Relaxed structures: InAl2N3

Biaxial strain was applied to InAl2N3 in the (010) plane. Positive strain is tensile. Indices refer to the conventional cell of the ordered crystal (Cm). The atoms and the rest of the lattice relaxed, so that the only stress is the imposed one.

InAl2N3 (Cm), +1% biaxial strain in the (010) plane, relaxed in PBEsol (VASP):
{"group": "Cm", "cell": {"a": 17.099, "b": 3.211, "c": 5.33, "beta": 90.26}, "sites": [["Al", "2a", 0.1141, 0, 0.4973], ["Al", "2a", 0.222, 0, 0.0057], ["Al", "2a", 0.2749, 0.5, 0.501], ["Al", "2a", 0.4446, 0, 0.4918], ["In", "2a", 0.0594, 0.5, 0.9954], ["In", "2a", 0.3832, 0.5, 0.9927], ["N", "2a", 0.0558, 0.5, 0.5889], ["N", "2a", 0.1231, 0, 0.1459], ["N", "2a", 0.2224, 0, 0.6346], ["N", "2a", 0.2674, 0.5, 0.1371], ["N", "2a", 0.387, 0.5, 0.5865], ["N", "2a", 0.4462, 0, 0.143]]}

InAl2N3 (Cm), +2% biaxial strain in the (010) plane, relaxed in PBEsol (VASP):
{"group": "Cm", "cell": {"a": 17.268, "b": 3.192, "c": 5.383, "beta": 90.26}, "sites": [["Al", "2a", 0.0553, 0.5, 0.509], ["Al", "2a", 0.225, 0, 0.4993], ["Al", "2a", 0.2782, 0.5, 0.9942], ["Al", "2a", 0.3859, 0.5, 0.5037], ["In", "2a", 0.1169, 0, 0.0078], ["In", "2a", 0.441, 0, 0.0054], ["N", "2a", 0.0533, 0.5, 0.8562], ["N", "2a", 0.1133, 0, 0.4125], ["N", "2a", 0.232, 0, 0.8625], ["N", "2a", 0.278, 0.5, 0.3652], ["N", "2a", 0.3765, 0.5, 0.8537], ["N", "2a", 0.4446, 0, 0.4104]]}

InAl2N3 (Cm), +3% biaxial strain in the (010) plane, relaxed in PBEsol (VASP):
{"group": "Cm", "cell": {"a": 17.437, "b": 3.175, "c": 5.436, "beta": 90.26}, "sites": [["Al", "2a", 0.1141, 0, 0.4954], ["Al", "2a", 0.2216, 0, 0.006], ["Al", "2a", 0.275, 0.5, 0.5005], ["Al", "2a", 0.4447, 0, 0.4902], ["In", "2a", 0.0587, 0.5, 0.994], ["In", "2a", 0.383, 0.5, 0.9919], ["N", "2a", 0.0552, 0.5, 0.5901], ["N", "2a", 0.1239, 0, 0.1465], ["N", "2a", 0.2217, 0, 0.6347], ["N", "2a", 0.2686, 0.5, 0.1379], ["N", "2a", 0.3864, 0.5, 0.5883], ["N", "2a", 0.4471, 0, 0.1446]]}

InAl2N3 (Cm), +3% biaxial strain in the (010) plane, other dimensions held, relaxed in PBEsol (VASP):
{"group": "Cm", "cell": {"a": 17.437, "b": 3.233, "c": 5.436, "beta": 90.26}, "sites": [["Al", "2a", 0.114, 0, 0.4958], ["Al", "2a", 0.2217, 0, 0.0064], ["Al", "2a", 0.2749, 0.5, 0.5007], ["Al", "2a", 0.4445, 0, 0.4906], ["In", "2a", 0.0591, 0.5, 0.9954], ["In", "2a", 0.3834, 0.5, 0.9933], ["N", "2a", 0.0556, 0.5, 0.5897], ["N", "2a", 0.1233, 0, 0.1455], ["N", "2a", 0.2221, 0, 0.634], ["N", "2a", 0.268, 0.5, 0.1369], ["N", "2a", 0.3868, 0.5, 0.5879], ["N", "2a", 0.4465, 0, 0.1438]]}
